Triclinic LuMoO4F from first principles

This crystal was modelled from LuMoO4Cl (P-1) by replacing Cl by F.

How was it computed?
The geometry is from HSE06 (420 eV cutoff) under symmetry constraints. Values from r2SCAN, the machine-learned potential PET-MAD-S 1.6 and PBEsol follow a separate relaxation.

Computing times, on virtual CPUs of a shared AMD EPYC server
Method | k-points | One run
HSE06 | 3×3×3 | 39 s on 2 CPUs
PBEsol | 5×4×4 | 63 s on 1 CPU
r2SCAN | 5×4×4 | 91 s on 1 CPU
r2SCAN (second run) | 5×4×4 | 82 s on 2 CPUs
PET-MAD-S 1.6 | n/a | under 1 s on 1 CPU
One run is the wall time to compute the 14-atom cell from scratch, at fixed geometry with those k-points, plus any analysis of its bands, orbitals and charges, which differs between methods. Semilocal runs correct the energies, forces and stresses of HSE06 for a coarse k-mesh, and a single run's time leaves them out.

The HSE06 k-mesh is coarse, which can put its gap about 0.05 eV off.

Where are the atoms?
data_LuMoO4F
_symmetry_space_group_name_H-M 'P-1'
_symmetry_Int_Tables_number 2
_cell_length_a 5.738
_cell_length_b 6.014
_cell_length_c 7.045
_cell_angle_alpha 72.66
_cell_angle_beta 78.14
_cell_angle_gamma 76.29
loop_
_atom_site_label
_atom_site_fract_x
_atom_site_fract_y
_atom_site_fract_z
O1 0.0883 0.5295 0.7011
O2 0.2985 0.2119 0.0378
O3 0.4308 0.48 0.2641
O4 0.4507 0.131 0.6357
F1 0.0164 0.929 0.3492
Mo1 0.3516 0.3458 0.7824
Lu1 0.227 0.1736 0.3727

Lu has 2 F at 2.17 to 2.18 and 5 O at 2.24 to 2.38 Å; Mo has 4 O at 1.73 to 1.81 Å.

What does the calculation predict?
Property | HSE06 | r2SCAN | PET-MAD-S 1.6 | PBEsol
Band gap (eV) | 5.55 | 4.32 | n/a | 3.86
Formation energy (eV/atom) | −2.866 | −3.019 | n/a | −2.824
Volume per atom (Å³) | 15.93 | 15.70 | 15.78 | 15.67
Mean static permittivity | n/a | n/a | n/a | 8.1
Bulk modulus (GPa) | n/a | n/a | 51 | 70
Harmonic-mean electron mass (m_e) | n/a | 1.886 | n/a | 1.838

In HSE06 the gap is indirect.

What is known of its stability?
At 0 K, HSE06 finds no imaginary vibration at the zone centre.